Computed properties of ZrTiPt2Si2 (Pmn21)

The starting structure is that of ZrPtSi (Pnma), with half of the Zr replaced by Ti in one ordered arrangement.

Structure relaxed by PBE in the program VASP. Relaxed separately: the machine-learned potential PET-OMat-S.

Computing times, on virtual CPUs of a shared server
Method | k-points | One run
PBE (VASP) | 7×4×4 | 6 min on 1 CPU
PET-OMat-S | n/a | under 1 s on 1 CPU
One run is the wall time to compute the 12-atom cell from scratch, at fixed geometry with those k-points, plus any analysis of its bands, orbitals and charges, which differs between methods.

Orthorhombic, Pmn21 (No. 31), with a = 3.873 Å, b = 6.521 Å, c = 7.505 Å
Si 2a (0, 0.482, 0.877), 2a (0, 0.996, 0.625)
Ti 2a (0, 0.722, 0.175)
Zr 2a (0, 0.226, 0.323)
Pt 2a (0, 0.103, 0.936), 2a (0, 0.602, 0.564)

At 0 K, PBE finds no imaginary vibration at the zone centre.

Property | Method and value
Formation energy (eV/atom) | PBE gives −1.080, PET-OMat-S gives −1.073
Volume per atom (Å³) | PBE gives 15.80, PET-OMat-S gives 15.78
Bulk modulus (GPa) | PBE gives 186, PET-OMat-S gives 184
Highest TO phonon at Γ (cm⁻¹) | PBE gives 407, PET-OMat-S gives 404

It has no band gap in PBE.